Relaxed structures: Ag3Sn

In Ag3Sn, every Ag atom was replaced by Pd or In. Each began in the structure of Ag3Sn, and the atoms and the lattice relaxed within its symmetry.

Ag3Sn (P63/mmc), relaxed in revTPSS (VASP):
{"group": "P6_3/mmc", "cell": {"a": 5.934, "c": 4.749}, "sites": [["Ag", "6h", 0.164, 0.3281, 0.75], ["Sn", "2c", "1/3", "2/3", 0.25]]}

Ag3Sn (P63/mmc), relaxed in SCAN+rVV10 (VASP):
{"group": "P6_3/mmc", "cell": {"a": 5.988, "c": 4.729}, "sites": [["Ag", "6h", 0.1631, 0.3261, 0.75], ["Sn", "2c", "1/3", "2/3", 0.25]]}

Pd3Sn (P63/mmc), relaxed in revTPSS (VASP):
{"group": "P6_3/mmc", "cell": {"a": 5.637, "c": 4.549}, "sites": [["Pd", "6h", 0.1665, 0.3329, 0.75], ["Sn", "2c", "1/3", "2/3", 0.25]]}

Pd3Sn (P63/mmc), relaxed in SCAN+rVV10 (VASP):
{"group": "P6_3/mmc", "cell": {"a": 5.656, "c": 4.558}, "sites": [["Pd", "6h", 0.1665, 0.333, 0.75], ["Sn", "2c", "1/3", "2/3", 0.25]]}

In3Sn (P63/mmc), relaxed in PBEsol (GPAW):
{"group": "P6_3/mmc", "cell": {"a": 6.568, "c": 5.476}, "sites": [["In", "6h", 0.1672, 0.3344, 0.75], ["Sn", "2c", "1/3", "2/3", 0.25]]}

In3Sn (P63/mmc), relaxed in revTPSS (VASP):
{"group": "P6_3/mmc", "cell": {"a": 6.573, "c": 5.469}, "sites": [["In", "6h", 0.1671, 0.3343, 0.75], ["Sn", "2c", "1/3", "2/3", 0.25]]}

In3Sn (P63/mmc), relaxed in SCAN+rVV10 (VASP):
{"group": "P6_3/mmc", "cell": {"a": 6.613, "c": 5.515}, "sites": [["In", "6h", 0.1699, 0.3397, 0.75], ["Sn", "2c", "1/3", "2/3", 0.25]]}

Pd3Sn (P63/mmc), held on the lattice of Ag3Sn, relaxed in r2SCAN (VASP):
{"group": "P6_3/mmc", "cell": {"a": 6.037, "c": 4.784}, "sites": [["Pd", "6h", 0.1678, 0.3356, 0.75], ["Sn", "2c", "1/3", "2/3", 0.25]]}

Pd3Sn (P63/mmc), held on the lattice of Ag3Sn, relaxed in PBEsol (GPAW):
{"group": "P6_3/mmc", "cell": {"a": 5.949, "c": 4.739}, "sites": [["Pd", "6h", 0.1667, 0.3334, 0.75], ["Sn", "2c", "1/3", "2/3", 0.25]]}

Pd3Sn (P63/mmc), held on the lattice of Ag3Sn, relaxed in revTPSS (VASP):
{"group": "P6_3/mmc", "cell": {"a": 5.934, "c": 4.749}, "sites": [["Pd", "6h", 0.1669, 0.3339, 0.75], ["Sn", "2c", "1/3", "2/3", 0.25]]}

Pd3Sn (P63/mmc), held on the lattice of Ag3Sn, relaxed in SCAN+rVV10 (VASP):
{"group": "P6_3/mmc", "cell": {"a": 5.987, "c": 4.73}, "sites": [["Pd", "6h", 0.1675, 0.335, 0.75], ["Sn", "2c", "1/3", "2/3", 0.25]]}
